Relaxed structures: VNi

In VNi, every Ni atom was replaced by Fe or Cu. Each began in the structure of VNi, and the atoms and the lattice relaxed within its symmetry.

VNi (P4/mmm), relaxed in PBEsol (GPAW):
{"group": "P4/mmm", "cell": {"a": 2.495, "c": 3.691}, "sites": [["Ni", "1d", 0.5, 0.5, 0.5], ["V", "1a", 0, 0, 0]]}

VNi (P4/mmm), relaxed in LDA (VASP):
{"group": "P4/mmm", "cell": {"a": 2.466, "c": 3.658}, "sites": [["Ni", "1d", 0.5, 0.5, 0.5], ["V", "1a", 0, 0, 0]]}

VNi (P4/mmm), relaxed in HISS (our DFT code):
{"group": "P4/mmm", "cell": {"a": 2.469, "c": 3.719}, "sites": [["Ni", "1d", 0.5, 0.5, 0.5], ["V", "1a", 0, 0, 0]]}

VNi (P4/mmm), relaxed in HSE06 (our DFT code):
{"group": "P4/mmm", "cell": {"a": 2.479, "c": 3.732}, "sites": [["Ni", "1d", 0.5, 0.5, 0.5], ["V", "1a", 0, 0, 0]]}

VFe (P4/mmm), spin-polarized, relaxed in r2SCAN (our DFT code) (doubtful):
{"group": "P4/mmm", "cell": {"a": 2.934, "c": 2.943}, "sites": [["Fe", "1d", 0.5, 0.5, 0.5], ["V", "1a", 0, 0, 0]]}

VFe (started in P4/mmm), spin-polarized, relaxed in PBEsol (GPAW):
{"group": "Pm-3m", "cell": {"a": 2.85}, "sites": [["Fe", "1b", 0.5, 0.5, 0.5], ["V", "1a", 0, 0, 0]]}

VFe (P4/mmm), spin-polarized, relaxed in LDA (VASP):
{"group": "P4/mmm", "cell": {"a": 2.812, "c": 2.81}, "sites": [["Fe", "1d", 0.5, 0.5, 0.5], ["V", "1a", 0, 0, 0]]}

VCu (P4/mmm), relaxed in PBEsol (GPAW):
{"group": "P4/mmm", "cell": {"a": 2.463, "c": 4.014}, "sites": [["Cu", "1d", 0.5, 0.5, 0.5], ["V", "1a", 0, 0, 0]]}

VCu (P4/mmm), relaxed in LDA (VASP):
{"group": "P4/mmm", "cell": {"a": 2.419, "c": 4.004}, "sites": [["Cu", "1d", 0.5, 0.5, 0.5], ["V", "1a", 0, 0, 0]]}

VCu (P4/mmm), relaxed in HISS (our DFT code):
{"group": "P4/mmm", "cell": {"a": 2.518, "c": 3.908}, "sites": [["Cu", "1d", 0.5, 0.5, 0.5], ["V", "1a", 0, 0, 0]]}

VCu (P4/mmm), relaxed in HSE06 (our DFT code):
{"group": "P4/mmm", "cell": {"a": 2.52, "c": 3.91}, "sites": [["Cu", "1d", 0.5, 0.5, 0.5], ["V", "1a", 0, 0, 0]]}

VCu (P4/mmm), held on the lattice of VNi, relaxed in r2SCAN (our DFT code):
{"group": "P4/mmm", "cell": {"a": 2.498, "c": 3.709}, "sites": [["Cu", "1d", 0.5, 0.5, 0.5], ["V", "1a", 0, 0, 0]]}

VCu (P4/mmm), held on the lattice of VNi, relaxed in PBEsol (GPAW):
{"group": "P4/mmm", "cell": {"a": 2.495, "c": 3.691}, "sites": [["Cu", "1d", 0.5, 0.5, 0.5], ["V", "1a", 0, 0, 0]]}

VCu (P4/mmm), held on the lattice of VNi, relaxed in LDA (VASP):
{"group": "P4/mmm", "cell": {"a": 2.466, "c": 3.658}, "sites": [["Cu", "1d", 0.5, 0.5, 0.5], ["V", "1a", 0, 0, 0]]}

VCu (P4/mmm), held on the lattice of VNi, relaxed in HISS (our DFT code):
{"group": "P4/mmm", "cell": {"a": 2.469, "c": 3.718}, "sites": [["Cu", "1d", 0.5, 0.5, 0.5], ["V", "1a", 0, 0, 0]]}

VCu (P4/mmm), held on the lattice of VNi, relaxed in HSE06 (our DFT code):
{"group": "P4/mmm", "cell": {"a": 2.479, "c": 3.732}, "sites": [["Cu", "1d", 0.5, 0.5, 0.5], ["V", "1a", 0, 0, 0]]}
